Relaxed structures: W3Mo5N8

Biaxial strain was applied to W3Mo5N8 in the (0001) plane. Positive strain is tensile. The atoms and the rest of the lattice relaxed, so that the only stress is the imposed one.

W3Mo5N8 (P-6m2), -0.75% biaxial strain in the (0001) plane, relaxed in r2SCAN (VASP):
{"group": "P-6m2", "cell": {"a": 2.826, "c": 23.08}, "sites": [["Mo", "1b", 0, 0, 0.5], ["Mo", "2g", 0, 0, 0.2518], ["Mo", "2g", 0, 0, 0.3759], ["N", "2h", "1/3", "2/3", 0.0595], ["N", "2h", "1/3", "2/3", 0.4405], ["N", "2i", "2/3", "1/3", 0.1905], ["N", "2i", "2/3", "1/3", 0.3111], ["W", "1a", 0, 0, 0], ["W", "2g", 0, 0, 0.1269]]}

W3Mo5N8 (P-6m2), -0.75% biaxial strain in the (0001) plane, relaxed in PBEsol (VASP):
{"group": "P-6m2", "cell": {"a": 2.813, "c": 22.866}, "sites": [["Mo", "1b", 0, 0, 0.5], ["Mo", "2g", 0, 0, 0.2519], ["Mo", "2g", 0, 0, 0.376], ["N", "2h", "1/3", "2/3", 0.0603], ["N", "2h", "1/3", "2/3", 0.44], ["N", "2i", "2/3", "1/3", 0.1904], ["N", "2i", "2/3", "1/3", 0.3118], ["W", "1a", 0, 0, 0], ["W", "2g", 0, 0, 0.1269]]}

W3Mo5N8 (P-6m2), -1.5% biaxial strain in the (0001) plane, relaxed in r2SCAN (VASP):
{"group": "P-6m2", "cell": {"a": 2.805, "c": 23.18}, "sites": [["Mo", "1b", 0, 0, 0.5], ["Mo", "2g", 0, 0, 0.2518], ["Mo", "2g", 0, 0, 0.3759], ["N", "2h", "1/3", "2/3", 0.0595], ["N", "2h", "1/3", "2/3", 0.4405], ["N", "2i", "2/3", "1/3", 0.1905], ["N", "2i", "2/3", "1/3", 0.3111], ["W", "1a", 0, 0, 0], ["W", "2g", 0, 0, 0.1269]]}

W3Mo5N8 (P-6m2), -1.5% biaxial strain in the (0001) plane, relaxed in PBEsol (VASP):
{"group": "P-6m2", "cell": {"a": 2.792, "c": 22.967}, "sites": [["Mo", "1b", 0, 0, 0.5], ["Mo", "2g", 0, 0, 0.2519], ["Mo", "2g", 0, 0, 0.376], ["N", "2h", "1/3", "2/3", 0.0604], ["N", "2h", "1/3", "2/3", 0.44], ["N", "2i", "2/3", "1/3", 0.1904], ["N", "2i", "2/3", "1/3", 0.3118], ["W", "1a", 0, 0, 0], ["W", "2g", 0, 0, 0.1269]]}

W3Mo5N8 (P-6m2), -2.25% biaxial strain in the (0001) plane, relaxed in r2SCAN (VASP):
{"group": "P-6m2", "cell": {"a": 2.783, "c": 23.278}, "sites": [["Mo", "1b", 0, 0, 0.5], ["Mo", "2g", 0, 0, 0.2518], ["Mo", "2g", 0, 0, 0.3759], ["N", "2h", "1/3", "2/3", 0.0596], ["N", "2h", "1/3", "2/3", 0.4405], ["N", "2i", "2/3", "1/3", 0.1906], ["N", "2i", "2/3", "1/3", 0.3112], ["W", "1a", 0, 0, 0], ["W", "2g", 0, 0, 0.1269]]}

W3Mo5N8 (P-6m2), -2.25% biaxial strain in the (0001) plane, relaxed in PBEsol (VASP):
{"group": "P-6m2", "cell": {"a": 2.771, "c": 23.071}, "sites": [["Mo", "1b", 0, 0, 0.5], ["Mo", "2g", 0, 0, 0.2519], ["Mo", "2g", 0, 0, 0.376], ["N", "2h", "1/3", "2/3", 0.0604], ["N", "2h", "1/3", "2/3", 0.4399], ["N", "2i", "2/3", "1/3", 0.1904], ["N", "2i", "2/3", "1/3", 0.3118], ["W", "1a", 0, 0, 0], ["W", "2g", 0, 0, 0.1268]]}

W3Mo5N8 (P-6m2), -2.25% biaxial strain in the (0001) plane, other dimensions held, relaxed in r2SCAN (VASP):
{"group": "P-6m2", "cell": {"a": 2.783, "c": 22.982}, "sites": [["Mo", "1b", 0, 0, 0.5], ["Mo", "2g", 0, 0, 0.2518], ["Mo", "2g", 0, 0, 0.3759], ["N", "2h", "1/3", "2/3", 0.0599], ["N", "2h", "1/3", "2/3", 0.4403], ["N", "2i", "2/3", "1/3", 0.1906], ["N", "2i", "2/3", "1/3", 0.3113], ["W", "1a", 0, 0, 0], ["W", "2g", 0, 0, 0.1268]]}

W3Mo5N8 (P-6m2), -2.25% biaxial strain in the (0001) plane, other dimensions held, relaxed in PBEsol (VASP):
{"group": "P-6m2", "cell": {"a": 2.771, "c": 22.768}, "sites": [["Mo", "1b", 0, 0, 0.5], ["Mo", "2g", 0, 0, 0.2519], ["Mo", "2g", 0, 0, 0.376], ["N", "2h", "1/3", "2/3", 0.0606], ["N", "2h", "1/3", "2/3", 0.4399], ["N", "2i", "2/3", "1/3", 0.1905], ["N", "2i", "2/3", "1/3", 0.312], ["W", "1a", 0, 0, 0], ["W", "2g", 0, 0, 0.1268]]}
